Computed properties of TaTi3O8 (C2/m)

This crystal was derived from WTi3O8 (C2/m; itself made from TiO2 by substitution) by replacing W by Mo, then replacing Mo by Ta.

How was it computed?
PBE: plane-wave DFT (VASP), gave the structure
PET-OMat-S: machine-learned potential, relaxed for itself

Computing times, on virtual CPUs of a shared server
Method | k-points | One run
PBE (VASP) | 6×6×7 | 2.8 min on 8 CPUs
r2SCAN (VASP) | 6×6×7 | 4.1 min on 16 CPUs
PET-OMat-S | n/a | under 1 s on 1 CPU
One run is the wall time to compute the 12-atom cell from scratch, at fixed geometry with those k-points, plus any analysis of its bands, orbitals and charges, which differs between methods.

The density of states is a broadened average over interpolated bands, and can be 20% or more from the value at the Fermi level itself. The orbitals' densities at the program's own Fermi level add up to more than the PBE density of states. Two such values in three are over 10% too low, and some by half. PBE often misses the gap of magnetic compounds like this one. The spins were started parallel, and another order may lie lower. The k-mesh alone can make changes of about 3% in the density of states, so its trend here is hardly resolved. A review of the runs doubts the density of states from PBE (VASP), as the average over energy may be far from the value at the Fermi level itself, and can even change the other way.

Where are the atoms?
The crystal is monoclinic (C2/m). Its primitive cell in POSCAR format:
TaTi3O8
1.0
0.0653 -4.7059 -3.0022
0.0653 -4.7059 3.0022
-4.7087 -0.0206 0
O Ti Ta
8 3 1
Direct
0.1516 0.1516 0.3046
0.6519 0.1511 0.1968
0.3481 0.8489 0.8032
0.3472 0.3472 0.6955
0.6528 0.6528 0.3045
0.1511 0.6519 0.1968
0.8489 0.3481 0.8032
0.8484 0.8484 0.6954
0.5 0 0.5
0.5 0.5 0
0 0.5 0.5
0 0 0

What does the calculation predict?
Property | Method and value
Formation energy (eV/atom) | PBE gives −2.973
Spin moment per atom (μB) | PBE gives 0.07
Volume per atom (Å³) | PBE gives 11.09, PET-OMat-S gives 11.09
Bulk modulus (GPa) | PET-OMat-S gives 212
Density of states within 0.4 eV of E_F (states/eV per atom) | PBE gives 0.36

It has no band gap in PBE, and the states at the Fermi level are mainly Ti d.

What is known of its stability?
At 0 K, PET-OMat-S finds no imaginary vibration in a supercell of 24 atoms.